Relaxed structures: Ta3NbTi2C6

Biaxial strain was applied to Ta3NbTi2C6 in the (001) plane. Positive strain is tensile. Indices refer to the conventional cell of the ordered crystal (Pm). The atoms and the rest of the lattice relaxed, so that the only stress is the imposed one.

Ta3NbTi2C6 (Pm), +0.75% biaxial strain in the (001) plane, relaxed in PBE (VASP):
{"group": "Pm", "cell": {"a": 5.469, "b": 3.164, "c": 7.645, "beta": 90.01}, "sites": [["C", "1a", 0.0029, 0, 0.4994], ["C", "1a", 0.3302, 0, 0.1703], ["C", "1a", 0.6658, 0, 0.8304], ["C", "1b", 0.1671, 0.5, 0.8307], ["C", "1b", 0.4969, 0.5, 0.5006], ["C", "1b", 0.8368, 0.5, 0.1689], ["Nb", "1b", 0.4971, 0.5, 0.996], ["Ta", "1a", 0.003, 0, 0.0039], ["Ta", "1a", 0.6646, 0, 0.3322], ["Ta", "1b", 0.8346, 0.5, 0.6672], ["Ti", "1a", 0.3326, 0, 0.6638], ["Ti", "1b", 0.1683, 0.5, 0.3367]]}

Ta3NbTi2C6 (Pm), +1.5% biaxial strain in the (001) plane, relaxed in PBE (VASP):
{"group": "Pm", "cell": {"a": 5.51, "b": 3.188, "c": 7.611, "beta": 90.03}, "sites": [["C", "1a", 0.0025, 0, 0.4995], ["C", "1a", 0.3303, 0, 0.1701], ["C", "1a", 0.6661, 0, 0.8304], ["C", "1b", 0.1668, 0.5, 0.831], ["C", "1b", 0.4974, 0.5, 0.5004], ["C", "1b", 0.8367, 0.5, 0.1688], ["Nb", "1b", 0.4968, 0.5, 0.9957], ["Ta", "1a", 0.0033, 0, 0.0042], ["Ta", "1a", 0.6645, 0, 0.332], ["Ta", "1b", 0.8347, 0.5, 0.6673], ["Ti", "1a", 0.3325, 0, 0.6638], ["Ti", "1b", 0.1685, 0.5, 0.3368]]}

Ta3NbTi2C6 (Pm), +2.25% biaxial strain in the (001) plane, relaxed in PBE (VASP):
{"group": "Pm", "cell": {"a": 5.551, "b": 3.211, "c": 7.576, "beta": 90.06}, "sites": [["C", "1a", 0.0021, 0, 0.4997], ["C", "1a", 0.3304, 0, 0.1699], ["C", "1a", 0.6664, 0, 0.8305], ["C", "1b", 0.1665, 0.5, 0.8312], ["C", "1b", 0.4977, 0.5, 0.5002], ["C", "1b", 0.8366, 0.5, 0.1687], ["Nb", "1b", 0.4964, 0.5, 0.9954], ["Ta", "1a", 0.0036, 0, 0.0045], ["Ta", "1a", 0.6643, 0, 0.3319], ["Ta", "1b", 0.8348, 0.5, 0.6674], ["Ti", "1a", 0.3323, 0, 0.6636], ["Ti", "1b", 0.1687, 0.5, 0.337]]}

Ta3NbTi2C6 (Pm), +2.25% biaxial strain in the (001) plane, other dimensions held, relaxed in PBE (VASP):
{"group": "Pm", "cell": {"a": 5.551, "b": 3.211, "c": 7.681, "beta": 90.01}, "sites": [["C", "1a", 0.0017, 0, 0.5002], ["C", "1a", 0.3306, 0, 0.8303], ["C", "1a", 0.6666, 0, 0.1695], ["C", "1b", 0.1663, 0.5, 0.1685], ["C", "1b", 0.4982, 0.5, 0.5], ["C", "1b", 0.8364, 0.5, 0.8313], ["Nb", "1b", 0.4966, 0.5, 0.0048], ["Ta", "1a", 0.0034, 0, 0.9953], ["Ta", "1a", 0.6643, 0, 0.6683], ["Ta", "1b", 0.8348, 0.5, 0.3324], ["Ti", "1a", 0.3325, 0, 0.3364], ["Ti", "1b", 0.1685, 0.5, 0.663]]}
